Relaxed structures from a DFT study of Be on In's site in InAs (F-43m)

They can include metastable forms, forms that only their symmetry keeps from distorting, and reference structures, such as a clean host or a free molecule. Many lattices were held, and may come from another functional.

A supercell with the defect (32 As, 1 Be and 31 In atoms, charge -1), relaxed in r2SCAN:
64
Lattice="0 12.2627 0 -12.2627 0 0 0 0 12.2627" pbc="T T T"
In -9.271 2.99 0.027
In -6.131 6.129 0
In 0 6.129 0
In -2.992 9.269 0.026
In -6.131 12.261 0
Be 0 12.261 0
As -10.906 1.355 1.357
As -1.357 10.904 1.357
As -4.587 1.529 1.53
As -7.691 4.57 1.517
As -1.531 4.585 1.53
As -10.732 7.673 1.53
As -4.573 7.689 1.516
As -7.676 10.731 1.531
In -9.27 0.026 2.992
In -12.236 2.99 2.992
In -0.026 9.269 2.992
In -2.991 12.234 2.991
In -6.135 3.058 3.059
In -9.203 6.127 3.06
In -3.058 6.135 3.059
In -6.127 9.202 3.059
As -7.69 1.515 4.573
As -1.53 1.529 4.587
As -10.746 4.571 4.572
As -4.596 4.596 4.596
As -7.666 7.666 4.597
As -1.516 7.689 4.573
As -10.732 10.731 4.587
As -4.572 10.745 4.572
In -9.203 3.058 6.128
In -3.06 3.058 6.135
In -6.131 6.13 6.131
In 0 6.129 6.131
In -9.204 9.202 6.136
In -3.059 9.202 6.127
In -6.131 12.26 6.131
In 0 12.261 6.131
As -10.733 1.529 7.675
As -4.573 1.515 7.69
As -7.667 4.596 7.666
As -1.517 4.571 7.69
As -10.747 7.689 7.69
As -4.597 7.665 7.666
As -7.691 10.745 7.691
As -1.531 10.731 7.675
In -6.128 3.058 9.203
In -9.204 6.135 9.204
In -3.06 6.126 9.203
In -6.136 9.202 9.204
In -2.992 0.026 9.27
In -0.027 2.99 9.271
In -12.236 9.269 9.271
In -9.271 12.235 9.271
As -7.675 1.529 10.732
As -10.732 4.586 10.732
As -4.572 4.57 10.746
As -7.69 7.689 10.747
As -1.53 7.673 10.732
As -4.587 10.731 10.732
As -1.357 1.355 10.906
As -10.906 10.904 10.906
In -2.992 2.99 12.235
In -9.271 9.269 12.236

A supercell with the defect (108 As, 1 Be and 107 In atoms, charge -1), relaxed in r2SCAN:
216
Lattice="0 18.3941 0 -18.3941 0 0 0 0 18.3941" pbc="T T T"
In -12.277 0 0
In -6.117 0 0
Be 0 0 0
In -15.413 2.982 0.028
In -9.197 3.06 0
In -12.29 6.104 0.006
In 0 6.117 0
In -15.334 9.197 0
In -9.197 9.197 0
In -3.06 9.197 0
In -6.104 12.29 0.006
In 0 12.277 0
In -9.197 15.334 0
In -2.981 15.413 0.028
As -17.044 1.35 1.35
As -1.35 17.044 1.35
As -10.735 1.532 1.532
As -4.58 1.528 1.528
As -13.838 4.556 1.518
As -7.659 4.593 1.531
As -1.528 4.58 1.528
As -16.862 7.659 1.532
As -10.741 7.653 1.526
As -4.593 7.659 1.531
As -13.801 10.735 1.531
As -7.654 10.741 1.526
As -1.532 10.735 1.532
As -16.866 13.814 1.528
As -10.736 13.801 1.531
As -4.556 13.838 1.518
As -13.815 16.866 1.528
As -7.659 16.862 1.532
In -15.413 0.028 2.981
In -18.366 2.982 2.981
In -0.028 15.413 2.981
In -2.981 18.366 2.981
In -9.197 0 3.06
In -12.28 3.062 3.061
In -6.117 3.055 3.054
In -15.333 6.114 3.061
In -9.198 6.127 3.059
In -3.055 6.117 3.054
In -12.267 9.197 3.059
In -6.127 9.198 3.059
In 0 9.197 3.06
In -15.339 12.277 3.054
In -9.196 12.267 3.059
In -3.061 12.28 3.061
In -12.277 15.34 3.054
In -6.114 15.333 3.061
As -13.838 1.517 4.556
As -7.659 1.53 4.593
As -1.528 1.528 4.58
As -16.877 4.556 4.556
As -10.735 4.592 4.593
As -4.595 4.595 4.595
As -13.802 7.659 4.593
As -7.663 7.663 4.595
As -1.531 7.659 4.593
As -16.864 10.735 4.593
As -10.731 10.731 4.595
As -4.593 10.735 4.593
As -13.799 13.799 4.595
As -7.659 13.801 4.593
As -1.518 13.838 4.556
As -16.866 16.866 4.58
As -10.736 16.863 4.593
As -4.556 16.876 4.556
In -12.29 0.006 6.104
In 0 0 6.117
In -15.333 3.062 6.114
In -9.198 3.06 6.127
In -3.055 3.055 6.117
In -18.388 6.104 6.104
In -12.266 6.129 6.128
In -6.127 6.127 6.127
In -15.334 9.197 6.127
In -9.197 9.197 6.128
In -3.059 9.198 6.127
In -12.267 12.267 6.127
In -6.128 12.266 6.128
In -0.006 12.29 6.104
In -15.339 15.34 6.117
In -9.196 15.335 6.127
In -3.061 15.333 6.114
In -6.104 18.388 6.104
As -16.862 1.532 7.659
As -10.741 1.525 7.654
As -4.593 1.53 7.659
As -13.802 4.592 7.66
As -7.663 4.594 7.663
As -1.531 4.593 7.659
As -16.869 7.653 7.654
As -10.731 7.663 7.663
As -4.594 7.663 7.663
As -13.8 10.731 7.663
As -7.663 10.731 7.663
As -1.526 10.741 7.654
As -16.864 13.801 7.659
As -10.731 13.8 7.663
As -4.593 13.801 7.66
As -13.801 16.863 7.659
As -7.654 16.869 7.654
As -1.532 16.862 7.659
In -15.334 0 9.197
In -9.197 0 9.197
In -3.06 0 9.197
In -12.267 3.06 9.196
In -6.127 3.06 9.198
In 0 3.06 9.197
In -15.334 6.127 9.196
In -9.197 6.128 9.197
In -3.059 6.127 9.198
In -12.266 9.197 9.197
In -6.128 9.197 9.197
In 0 9.197 9.197
In -15.334 12.267 9.198
In -9.197 12.266 9.197
In -3.059 12.267 9.196
In -12.267 15.335 9.198
In -6.127 15.335 9.196
In 0 15.334 9.197
As -13.801 1.53 10.736
As -7.654 1.525 10.741
As -1.532 1.532 10.735
As -16.864 4.593 10.736
As -10.731 4.594 10.731
As -4.593 4.592 10.735
As -13.8 7.663 10.731
As -7.663 7.663 10.731
As -1.526 7.653 10.741
As -16.869 10.741 10.741
As -10.731 10.731 10.731
As -4.594 10.731 10.731
As -13.802 13.801 10.735
As -7.663 13.8 10.731
As -1.531 13.801 10.736
As -16.862 16.862 10.735
As -10.741 16.869 10.741
As -4.593 16.863 10.736
In -6.104 0.006 12.29
In 0 0 12.277
In -15.339 3.055 12.277
In -9.196 3.06 12.267
In -3.061 3.062 12.28
In -12.267 6.127 12.267
In -6.128 6.129 12.266
In -0.006 6.104 12.29
In -15.334 9.198 12.267
In -9.197 9.197 12.266
In -3.059 9.197 12.267
In -18.388 12.29 12.29
In -12.266 12.266 12.266
In -6.127 12.267 12.267
In -15.333 15.333 12.28
In -9.198 15.335 12.267
In -3.055 15.34 12.277
In -12.29 18.388 12.29
As -16.866 1.528 13.815
As -10.736 1.53 13.801
As -4.556 1.517 13.838
As -13.799 4.595 13.8
As -7.659 4.592 13.802
As -1.518 4.556 13.838
As -16.864 7.659 13.801
As -10.731 7.663 13.8
As -4.593 7.659 13.802
As -13.802 10.735 13.802
As -7.663 10.731 13.8
As -1.531 10.735 13.801
As -16.877 13.838 13.838
As -10.735 13.801 13.802
As -4.595 13.799 13.8
As -13.838 16.876 13.838
As -7.659 16.863 13.801
As -1.528 16.866 13.815
In -9.197 0 15.334
In -12.277 3.055 15.339
In -6.114 3.062 15.332
In -15.339 6.117 15.339
In -9.196 6.127 15.334
In -3.061 6.114 15.332
In -12.267 9.198 15.334
In -6.127 9.197 15.334
In 0 9.197 15.334
In -15.333 12.28 15.332
In -9.198 12.267 15.334
In -3.055 12.277 15.339
In -12.28 15.333 15.332
In -6.117 15.34 15.339
In -2.981 0.028 15.412
In -0.028 2.982 15.412
In -18.366 15.413 15.412
In -15.413 18.366 15.412
As -13.815 1.528 16.866
As -7.659 1.532 16.862
As -16.866 4.58 16.866
As -10.736 4.593 16.864
As -4.556 4.556 16.877
As -13.801 7.659 16.864
As -7.654 7.653 16.869
As -1.532 7.659 16.862
As -16.862 10.735 16.862
As -10.741 10.741 16.869
As -4.593 10.735 16.864
As -13.838 13.838 16.877
As -7.659 13.801 16.864
As -1.528 13.814 16.866
As -10.735 16.862 16.862
As -4.58 16.866 16.866
As -1.35 1.35 17.044
As -17.044 17.044 17.044
In -2.981 2.982 18.366
In -6.104 6.104 18.388
In -12.29 12.29 18.388
In -15.413 15.413 18.366

A supercell with the defect (32 As, 1 Be and 31 In atoms, charge -1), relaxed in HSE06 with r2SCAN's correction to the forces for the k-mesh:
64
Lattice="0 12.2189 0 -12.2189 0 0 0 0 12.2189" pbc="T T T"
In -9.238 2.981 0.026
In -6.109 6.108 0
In 0 6.108 0
In -2.983 9.236 0.027
In -6.11 12.217 0.001
Be -0.001 12.217 0.001
As -10.863 1.356 1.354
As -1.355 10.863 1.355
As -4.57 1.525 1.524
As -7.662 4.557 1.51
As -1.524 4.571 1.523
As -10.694 7.648 1.524
As -4.556 7.663 1.51
As -7.647 10.695 1.525
In -9.236 0.027 2.983
In -12.193 2.981 2.982
In -6.114 3.047 3.048
In -9.171 6.105 3.048
In -3.047 6.114 3.047
In -6.106 9.17 3.049
In -0.027 9.236 2.983
In -2.983 12.191 2.983
As -7.661 1.512 4.556
As -1.524 1.525 4.57
As -10.707 4.557 4.555
As -4.578 4.581 4.578
As -7.64 7.64 4.58
As -1.511 7.663 4.557
As -10.693 10.696 4.57
As -4.555 10.707 4.556
In -9.172 3.047 6.106
In -3.048 3.047 6.113
In -6.11 6.108 6.109
In 0 6.108 6.109
In -9.173 9.172 6.115
In -3.05 9.168 6.108
In -6.109 12.217 6.11
In -0.001 12.217 6.11
As -10.694 1.525 7.647
As -7.639 4.581 7.639
As -4.581 7.639 7.641
As -1.525 10.694 7.647
As -4.556 1.512 7.661
As -1.511 4.557 7.661
As -10.708 7.663 7.662
As -7.662 10.709 7.662
In -2.983 0.026 9.236
In -6.106 3.047 9.171
In -0.027 2.982 9.237
In -9.172 6.114 9.172
In -3.048 6.104 9.172
In -12.194 9.237 9.238
In -6.116 9.172 9.173
In -9.238 12.193 9.238
As -7.646 1.525 10.694
As -10.693 4.572 10.693
As -4.555 4.556 10.707
As -1.524 7.648 10.694
As -7.662 7.663 10.708
As -4.57 10.695 10.693
As -1.354 1.356 10.862
As -10.863 10.865 10.863
In -2.982 2.98 12.193
In -9.238 9.237 12.194

A supercell with the defect (32 As, 1 Be and 31 In atoms, charge -1), relaxed in PBEsol with r2SCAN's correction to the forces for the k-mesh:
64
Lattice="0 12.2452 0 -12.2452 0 0 0 0 12.2452" pbc="T T T"
In -9.262 2.983 0.03
In -6.123 6.123 0.002
In -2.983 9.262 0.028
As -10.899 1.345 1.347
As -1.341 10.904 1.342
As -4.58 1.527 1.527
As -7.681 4.564 1.512
As -1.527 4.581 1.526
As -10.718 7.665 1.528
As -4.562 7.684 1.511
As -7.663 10.719 1.527
In -9.26 0.027 2.985
In -12.219 2.984 2.984
In -0.028 9.262 2.984
In -2.983 12.216 2.983
In -6.129 3.053 3.055
In -9.192 6.117 3.056
In -3.053 6.128 3.055
In -6.118 9.191 3.056
As -7.681 1.513 4.565
As -1.528 1.528 4.579
As -10.733 4.564 4.564
As -4.588 4.589 4.587
As -7.656 7.657 4.588
As -1.51 7.683 4.564
As -10.716 10.717 4.579
As -4.562 10.735 4.564
In -6.123 0 6.124
In 0 -0.001 6.121
In -9.192 3.054 6.119
In -3.056 3.054 6.128
In -6.123 6.121 6.12
In -0.001 6.122 6.125
In -9.192 9.19 6.129
In -3.058 9.188 6.12
As -10.718 1.528 7.666
As -4.563 1.513 7.682
As -7.655 4.591 7.654
As -1.513 4.564 7.681
As -10.733 7.682 7.682
As -4.591 7.654 7.656
As -7.681 10.733 7.681
As -1.527 10.717 7.663
In -6.119 3.055 9.191
In -9.191 6.127 9.192
In -3.057 6.116 9.192
In -6.13 9.189 9.192
In -2.984 0.027 9.26
In -0.031 2.983 9.261
In -12.219 9.261 9.262
In -9.263 12.215 9.262
As -7.666 1.528 10.716
As -10.716 4.579 10.716
As -4.564 4.564 10.734
As -7.681 7.682 10.734
As -1.528 7.666 10.716
As -4.578 10.716 10.716
As -1.346 1.345 10.9
As -10.9 10.899 10.901
Be -12.241 0.003 12.242
In -6.122 -0.001 12.243
In -2.985 2.982 12.219
In 0.001 6.122 12.243
In -9.262 9.261 12.22
